Relaxed structures: Na2LiN3C3O3

In Na2LiN3C3O3, one N atom in 9 (site 1 of 2) was replaced by Si or P. All runs used one cell of 36 atoms, in which the atoms and the lattice relaxed.

P substituting for N (site 1 of 2) in Na2LiN3C3O3 (Cm), 1 in 9, relaxed in PBE (VASP):
36
Lattice="1.9216 -5.2157 4.9121 3.4755 -4.3741 -4.9884 7.5084 4.4759 5.3023" pbc="T T T"
O 4.435 -4.217 -3.512
Na 3.626 -2.08 -2.326
Li 5.286 -5.135 -1.942
N 5.446 -3.272 -0.976
C 3.709 -6.329 -0.155
C 7.129 -6.326 -0.04
C 5.523 -3.158 0.212
C 9.008 -3.225 0.157
C 0.389 -0.12 0.437
O 1.886 -3.465 1.014
O 3.87 -6.304 1.057
O 7.36 -6.355 1.16
O 4.069 0.318 1.227
O 8.905 -3.119 1.374
O 5.593 -3.045 1.431
O 7.39 0.293 1.427
Na 9.122 -7.273 2.626
Na 3.672 -4.162 2.579
Na 9.171 -1.024 2.65
Na 10.822 -3.946 2.658
Na 5.441 -1.001 2.678
Li 7.298 -3.978 2.951
Li 7.422 1.567 3.012
N 5.618 -5.11 3.757
N 3.421 -1.918 3.772
N 8.914 -5.028 3.949
N 7.311 -2.132 3.919
N 9.166 1.07 3.908
N 11.075 -1.86 3.956
N 5.643 1.056 3.958
C 5.791 -5.009 4.939
C 9.115 -4.967 5.125
C 7.311 -1.893 5.093
C 9.282 1.039 5.102
O 7.305 -1.651 6.292
P 9.011 -1.243 9.319
